Relaxed structures: BaSrMnWO6

Hydrostatic pressure was applied to BaSrMnWO6. The atoms and the lattice relaxed at each pressure.

BaSrMnWO6 (F-43m), spin-polarized, unstable to distortion according to a learned potential, relaxed in PBEsol (GPAW):
{"group": "F-43m", "cell": {"a": 8.073}, "sites": [["Ba", "4c", 0.25, 0.25, 0.25], ["Mn", "4b", 0, 0, 0.5], ["O", "24f", 0, 0, 0.2387], ["Sr", "4d", 0.25, 0.25, 0.75], ["W", "4a", 0, 0, 0]]}

BaSrMnWO6 (F-43m), at 4 GPa, spin-polarized, relaxed in PBEsol (GPAW) (doubtful):
{"group": "F-43m", "cell": {"a": 7.868}, "sites": [["Ba", "4d", 0.25, 0.25, 0.75], ["Mn", "4b", 0, 0, 0.5], ["O", "24f", 0, 0, 0.2466], ["Sr", "4c", 0.25, 0.25, 0.25], ["W", "4a", 0, 0, 0]]}

BaSrMnWO6 (F-43m), at 8 GPa, spin-polarized, relaxed in PBEsol (GPAW):
{"group": "F-43m", "cell": {"a": 7.809}, "sites": [["Ba", "4d", 0.25, 0.25, 0.75], ["Mn", "4b", 0, 0, 0.5], ["O", "24f", 0, 0, 0.2475], ["Sr", "4c", 0.25, 0.25, 0.25], ["W", "4a", 0, 0, 0]]}

BaSrMnWO6 (F-43m), at 12 GPa, spin-polarized, relaxed in PBEsol (GPAW) (doubtful: the run may have ended in a false, metastable or unconverged electronic or spin state):
{"group": "F-43m", "cell": {"a": 7.761}, "sites": [["Ba", "4c", 0.25, 0.25, 0.25], ["Mn", "4b", 0, 0, 0.5], ["O", "24f", 0, 0, 0.2481], ["Sr", "4d", 0.25, 0.25, 0.75], ["W", "4a", 0, 0, 0]]}

BaSrMnWO6 (F-43m), at 16 GPa, spin-polarized, relaxed in PBEsol (GPAW) (doubtful):
{"group": "F-43m", "cell": {"a": 7.641}, "sites": [["Ba", "4c", 0.25, 0.25, 0.25], ["Mn", "4b", 0, 0, 0.5], ["O", "24f", 0, 0, 0.2517], ["Sr", "4d", 0.25, 0.25, 0.75], ["W", "4a", 0, 0, 0]]}
